Tetragonal LiCu2SbS4 from first principles

This crystal was modelled from LiAg2SbS4 (I-4) by replacing Ag by Cu.

r2SCAN: meta-GGA DFT (our DFT code), gave the structure
HSE06: hybrid DFT (VASP), relaxed for itself
PBEsol: plane-wave DFT (our DFT code), relaxed for itself
PET-OMat-S: machine-learned potential, relaxed for itself

Computing times, on virtual CPUs of a shared AMD EPYC server
Method | k-points | One run
r2SCAN (our DFT code) | 6×6×6 | 64 s on 1 CPU
PBEsol (our DFT code) | 6×6×6 | 40 s on 1 CPU
MS2 (GPAW) | 6×6×6 | not given
HSE12s (our DFT code) | 3×3×3 | 68 s on 1 CPU
HSE06 (VASP) | 3×3×3 | not given
PET-OMat-S | n/a | under 1 s on 1 CPU
One run is the wall time to compute the 8-atom cell from scratch, at fixed geometry with those k-points, plus any analysis of its bands, orbitals and charges, which differs between methods. Semilocal runs correct the energies, forces and stresses of HSE12s (our DFT code) and HSE06 (VASP) for a coarse k-mesh, and a single run's time leaves them out.

Spin-orbit coupling is left out of the properties listed below, though the crystal holds Sb. The formation energy's elemental references include the S8 molecule. The HSE06 k-mesh is coarse, which can put its gap about 0.05 eV off.

Property | r2SCAN | HSE06 | PBEsol | PET-OMat-S
Band gap (eV) | 0.39 | 1.50 | 0.09 | n/a
Formation energy (eV/atom) | −0.549 | −0.518 | −0.454 | −0.435
Volume per atom (Å³) | 19.95 | 20.24 | 19.52 | 20.37
Bulk modulus (GPa) | n/a | n/a | 60 | 53
Harmonic-mean hole mass (m_e) | 0.42 | 0.59 | n/a | n/a
Shear modulus (GPa) | n/a | n/a | 23 | 23

In r2SCAN the valence edge is mainly S p and Cu d. SOGGA11 in the program VASP disagrees on the formation energy, giving −0.251 eV/atom.

At 0 K, r2SCAN finds no imaginary vibration at the zone centre.

The crystal is tetragonal (I-4). Its primitive cell in fractional coordinates:
a, b, c = 6.671, 6.671, 6.671 Å; α, β, γ = 132.24°, 132.24°, 69.85°
Li 0 0 0
S 0.6094 0.127 0.984
S 0.873 0.857 0.4824
S 0.143 0.6254 0.016
S 0.3746 0.3906 0.5176
Cu 0.5 0.5 0
Cu 0.25 0.75 0.5
Sb 0.75 0.25 0.5

Li has 4 S at 2.40 Å; Cu has 4 S at 2.29 to 2.31 Å; Sb has 4 S at 2.41 Å.